Relaxed structures: In4Se3S

Sheets with different numbers of (001) layers were taken from layered In4Se3S, stacked as in the bulk. Indices refer to the conventional cell of the ordered crystal (Pm). On the hexagonal axes of the simpler crystal in which S and Se aren't told apart, (001) is of the type {0001}. Each sheet stands free in vacuum, and its atoms and in-plane lattice relaxed.

In4Se3S (Pm), relaxed in HSE06+D3 (VASP):
{"group": "Pm", "cell": {"a": 6.908, "b": 3.988, "c": 8.805, "beta": 105.09}, "sites": [["In", "1a", 0.1096, 0, 0.3306], ["In", "1a", 0.9977, 0, 0.0024], ["In", "1b", 0.5037, 0.5, 0.0007], ["In", "1b", 0.6098, 0.5, 0.3288], ["S", "1a", 0.6249, 0, 0.8725], ["Se", "1a", 0.825, 0, 0.479], ["Se", "1b", 0.1179, 0.5, 0.8533], ["Se", "1b", 0.3268, 0.5, 0.4789]]}

A sheet of In4Se3S (Pm), 1 layer, relaxed in HSE06+D3 (VASP):
8
Lattice="3.984 0 0 0 6.8976 0 0 0 18.4305" pbc="T T F"
Se 0 6.888 6.547
Se 1.992 3.44 6.551
In 0 2.289 7.827
In 1.992 5.74 7.827
In 0 2.269 10.619
In 1.992 5.754 10.619
S 0 6.885 11.714
Se 1.992 3.437 11.896

A sheet of In4Se3S (Pm), 1 layer, relaxed in rVV10 (our DFT code):
8
Lattice="4.0516 0 0 0 7.0128 0 0 0 18.4305" pbc="T T F"
Se 2.026 3.497 6.488
Se 0 7.003 6.485
In 0 2.327 7.807
In 2.026 5.836 7.807
In 0 2.308 10.641
In 2.026 5.85 10.642
S 0 7.002 11.769
Se 2.026 3.494 11.962

A sheet of In4Se3S (Pm), 2 layers, relaxed in HSE06+D3 (VASP):
16
Lattice="3.9864 0 0 0 6.9023 0 0 0 26.7334" pbc="T T F"
Se 1.993 3.437 6.446
Se 0 6.885 6.436
In 0 2.282 7.716
In 1.993 5.741 7.719
In 0 2.257 10.505
In 1.993 5.755 10.51
S 0 6.882 11.605
Se 1.993 3.431 11.77
Se 0 2.281 14.972
Se 1.993 5.741 14.968
In 1.993 1.136 16.247
In 0 4.587 16.236
In 1.993 1.152 19.037
In 0 4.566 19.027
S 0 2.286 20.126
Se 1.993 5.733 20.306

A sheet of In4Se3S (Pm), 2 layers, relaxed in rVV10 (our DFT code):
16
Lattice="4.0611 0 0 0 7.0299 0 0 0 26.7334" pbc="T T F"
Se 2.031 3.504 6.479
Se 0 7.01 6.467
In 0 2.322 7.783
In 2.031 5.85 7.793
In 0 2.299 10.615
In 2.031 5.867 10.631
S 0 7.015 11.761
Se 2.031 3.495 11.923
Se 0 2.317 14.821
Se 2.031 5.85 14.808
In 2.031 1.154 16.138
In 0 4.671 16.117
In 2.031 1.17 18.972
In 0 4.65 18.954
S 0 2.33 20.086
Se 2.031 5.834 20.276
